Computed properties of Fe3Pt5Ni2 (P2/m)

The starting structure is that of FePt (P4/mmm), with 2/5 of the Fe replaced by Ni in one ordered arrangement.

Structure relaxed by r2SCAN in the program VASP. Relaxed separately: PBEsol (VASP), the machine-learned potential MACE-MPA-0 and BEEF-vdW (VASP).

Computing times, on virtual CPUs of a shared Intel Xeon server
Method | k-points | One run
r2SCAN (VASP) | 5×8×5 | not given
PBEsol (VASP) | 5×8×5 | not given
BEEF-vdW (VASP) | 5×8×5 | not given
MACE-MPA-0 | n/a | under 1 s on 1 CPU
PBEsol+DMFT (w2dynamics) | 10×6×6 | 12 min on 16 CPUs
One run is the wall time to compute the 10-atom cell from scratch, at fixed geometry with those k-points, plus any analysis of its bands, orbitals and charges, which differs between methods. DMFT's k-points and times are for primitive cells, which can have fewer atoms, and one run covers its bands and all the iterations of its loop.

r2SCAN tends to overstate a metal's moments. BEEF-vdW is a GGA with nonlocal correlation for dispersion forces, fitted with surface chemistry in mind. The density of states is a broadened average over interpolated bands, and can be 20% or more from the value at the Fermi level itself. The spins were started parallel, and another order may lie lower.

data_Fe3Pt5Ni2
_symmetry_space_group_name_H-M 'P2/m'
_symmetry_Int_Tables_number 10
_cell_length_a 6.092
_cell_length_b 3.66
_cell_length_c 6.1
_cell_angle_alpha 90
_cell_angle_beta 90.37
_cell_angle_gamma 90
loop_
_atom_site_label
_atom_site_fract_x
_atom_site_fract_y
_atom_site_fract_z
Fe1 0.1065 0 0.7952
Fe2 0.5 0 0
Ni1 0.2939 0 0.4011
Pt1 0 0.5 0.5
Pt2 0.5961 0.5 0.3021
Pt3 0.1989 0.5 0.1018

Formation energy (eV/atom): r2SCAN gives −0.298, PBEsol gives −0.188, MACE-MPA-0 gives −0.214, BEEF-vdW gives −0.203
Spin moment per atom (μB): r2SCAN gives 1.34, PBEsol gives 1.21, BEEF-vdW gives 1.24
Volume per atom (Å³): r2SCAN gives 13.60, PBEsol gives 13.20, MACE-MPA-0 gives 13.82, BEEF-vdW gives 14.00
Bulk modulus (GPa): MACE-MPA-0 gives 212
Density of states within 0.4 eV of E_F (states/eV per atom): r2SCAN gives 0.66, PBEsol gives 0.96, BEEF-vdW gives 0.92

It has no band gap in r2SCAN, and the states at the Fermi level are mainly Fe d, Ni d and Pt d. Dynamical mean-field theory (PBEsol+DMFT in w2dynamics; U = 6.6 eV and J = 0.82 eV on Fe d; U = 8.5 eV and J = 0.93 eV on Ni d) describes the paramagnet at 600 K. Such results depend on U and J. The paramagnet is a bad metal, in which d electrons of Fe scatter too strongly to form quasiparticles, so it has no mass enhancement. It has unscreened d moments of up to 2.8 μB.

At 0 K, MACE-MPA-0 finds no imaginary vibration in a supercell of 80 atoms.